Trigonal ZrNb4VN6 from first principles

ZrNb4VN6 was built from TiNb4VN6 (P3m1; itself made from NbN by substitution) by replacing Ti by Ru, then replacing Ru by Zr.

VASP relaxed the cell in PBEsol, with PBE PAW potentials (N, V_sv, Zr_sv, Nb_sv), a 520 eV cutoff, Gaussian smearing of 0.1 eV. A copy was also relaxed with the machine-learned potential PET-OMat-S.

Computing times, on virtual CPUs of a shared server
Method | k-points | One run
PBEsol (VASP) | 13×13×2 | 1.7 min on 6 CPUs
r2SCAN (VASP) | 13×13×2 | 6.2 min on 4 CPUs
PET-OMat-S | n/a | under 1 s on 1 CPU
One run is the wall time to compute the 12-atom cell from scratch, at fixed geometry with those k-points, plus any analysis of its bands, orbitals and charges, which differs between methods.

A machine-learned potential finds that this structure, once disturbed, distorts and gains at least 39 meV per atom. The density of states is a broadened average over interpolated bands, and can be 20% or more from the value at the Fermi level itself.

The crystal is trigonal, P3m1 (No. 156), with a = 3.089 Å, c = 15.045 Å. Its sites are N 1a (0, 0, 0.0072), 1b (1/3, 2/3, 0.1741), 1c (2/3, 1/3, 0.3204), 1a (0, 0, 0.4888), 1b (1/3, 2/3, 0.6698), 1c (2/3, 1/3, 0.8393); Zr 1c (2/3, 1/3, 0.5795); V 1a (0, 0, 0.2485); Nb 1c (2/3, 1/3, 0.0907), 1b (1/3, 2/3, 0.4054), 1a (0, 0, 0.7536), 1b (1/3, 2/3, 0.9229).

Formation energy (eV/atom): PBEsol gives −1.317, PET-OMat-S gives −1.074
Volume per atom (Å³): PBEsol gives 10.36, PET-OMat-S gives 10.90
Bulk modulus (GPa): PET-OMat-S gives 249
Density of states within 0.4 eV of E_F (states/eV per atom): PBEsol gives 0.53

It has no band gap in PBEsol, and the states at the Fermi level are mainly Nb d and V d.

At 0 K, PET-OMat-S finds it unstable, with imaginary vibration in a supercell of 48 atoms (down to 211i cm⁻¹).